Relaxed structures: ScCu4Al

One point defect at a time was put into ScCu4Al: Cu-on-Sc antisite; Sc-on-Cu antisite; N interstitial. The perfect cell has 24 atoms. Its lattice was held, and the atoms relaxed.

A neutral Cu-on-Sc antisite in ScCu4Al (F-43m), 24-atom cell, relaxed in r2SCAN:
{"group": "P-43m", "cell": {"a": 6.892}, "sites": [["Al", "4e", 0.2316, 0.2316, 0.7684], ["Cu", "1a", 0, 0, 0], ["Cu", "4e", 0.3755, 0.3755, 0.3755], ["Cu", "12i", 0.1239, 0.1239, 0.3733], ["Sc", "3c", 0, 0.5, 0.5]]}

A neutral Cu-on-Sc antisite in ScCu4Al (F-43m), 24-atom cell, relaxed in PBEsol:
{"group": "P-43m", "cell": {"a": 6.862}, "sites": [["Al", "4e", 0.2316, 0.2316, 0.7684], ["Cu", "1a", 0, 0, 0], ["Cu", "4e", 0.3755, 0.3755, 0.3755], ["Cu", "12i", 0.1241, 0.1241, 0.3736], ["Sc", "3c", 0, 0.5, 0.5]]}

A neutral Sc-on-Cu antisite in ScCu4Al (F-43m), 24-atom cell, relaxed in r2SCAN:
{"group": "R3m", "cell": {"a": 9.747, "c": 11.938}, "sites": [["Al", "3a", 0, 0, 0.251], ["Al", "9b", 0.1711, 0.3422, 0.5853], ["Cu", "9b", 0.0051, 0.5025, 0.6245], ["Cu", "9b", 0.0843, 0.1685, 0.7949], ["Cu", "9b", 0.1697, 0.0849, 0.4511], ["Cu", "18c", 0.0843, 0.4173, 0.7931], ["Sc", "3a", 0, 0, 0.0012], ["Sc", "3a", 0, 0, 0.6207], ["Sc", "9b", 0.0116, 0.5058, 0.0004]]}

A neutral Sc-on-Cu antisite in ScCu4Al (F-43m), 24-atom cell, relaxed in PBEsol:
{"group": "R3m", "cell": {"a": 9.704, "c": 11.885}, "sites": [["Al", "3a", 0, 0, 0.2507], ["Al", "9b", 0.1709, 0.3418, 0.5851], ["Cu", "9b", 0.0045, 0.5022, 0.6245], ["Cu", "9b", 0.0842, 0.1684, 0.7952], ["Cu", "9b", 0.1693, 0.0846, 0.4516], ["Cu", "18c", 0.0841, 0.4172, 0.7929], ["Sc", "3a", 0, 0, 0.001], ["Sc", "3a", 0, 0, 0.6216], ["Sc", "9b", 0.0115, 0.5058, 0.0001]]}

A neutral N interstitial in ScCu4Al (F-43m), 24-atom cell, relaxed in r2SCAN:
{"group": "Cmm2", "cell": {"a": 9.747, "b": 9.747, "c": 6.892}, "sites": [["Al", "2a", 0, 0, 0.6938], ["Al", "2b", 0, 0.5, 0.7713], ["Al", "4c", 0.25, 0.25, 0.2482], ["Cu", "4d", 0.1187, 0.5, 0.128], ["Cu", "4d", 0.1437, 0, 0.1515], ["Cu", "4e", 0, 0.1264, 0.3769], ["Cu", "4e", 0, 0.3716, 0.3773], ["Cu", "8f", 0.1267, 0.2425, 0.6239], ["Cu", "8f", 0.2336, 0.3737, 0.8792], ["N", "2a", 0, 0, 0.9588], ["Sc", "4d", 0.2344, 0.5, 0.5023], ["Sc", "4e", 0, 0.2187, 0.9872]]}

A neutral N interstitial in ScCu4Al (F-43m), 24-atom cell, relaxed in PBEsol:
{"group": "Cmm2", "cell": {"a": 9.704, "b": 9.704, "c": 6.862}, "sites": [["Al", "2a", 0, 0, 0.6926], ["Al", "2b", 0, 0.5, 0.7714], ["Al", "4c", 0.25, 0.25, 0.2484], ["Cu", "4d", 0.1188, 0.5, 0.1282], ["Cu", "4d", 0.1437, 0, 0.151], ["Cu", "4e", 0, 0.1266, 0.3758], ["Cu", "4e", 0, 0.372, 0.3781], ["Cu", "8f", 0.1266, 0.2426, 0.6241], ["Cu", "8f", 0.2344, 0.3739, 0.8792], ["N", "2a", 0, 0, 0.9593], ["Sc", "4d", 0.2345, 0.5, 0.5027], ["Sc", "4e", 0, 0.2191, 0.9872]]}
